Relaxed structures: InAlSb2

In InAlSb2, every Sb atom was replaced by P, As or Bi. Each began in the structure of InAlSb2, and the atoms and the lattice relaxed within its symmetry.

InAlP2 (F-43m), relaxed in PBEsol (VASP):
{"group": "F-43m", "cell": {"a": 11.344}, "sites": [["Al", "16e", 0.125, 0.125, 0.375], ["In", "16e", 0.1259, 0.3741, 0.6259], ["P", "4a", 0, 0, 0], ["P", "4b", 0, 0, 0.5], ["P", "24g", 0.0109, 0.25, 0.25]]}

InAlAs2 (F-43m), relaxed in PBEsol (VASP):
{"group": "F-43m", "cell": {"a": 11.766}, "sites": [["Al", "16e", 0.1249, 0.1249, 0.3751], ["As", "4a", 0, 0, 0], ["As", "4b", 0, 0, 0.5], ["As", "24g", 0.0104, 0.25, 0.25], ["In", "16e", 0.1259, 0.1259, 0.8741]]}

InAlBi2 (F-43m), held on the lattice of InAlSb2, relaxed in PBEsol (VASP):
{"group": "F-43m", "cell": {"a": 12.682}, "sites": [["Al", "16e", 0.1241, 0.1241, 0.6241], ["Bi", "4a", 0, 0, 0], ["Bi", "4b", 0, 0, 0.5], ["Bi", "24g", 0.0094, 0.25, 0.75], ["In", "16e", 0.1264, 0.1264, 0.1264]]}
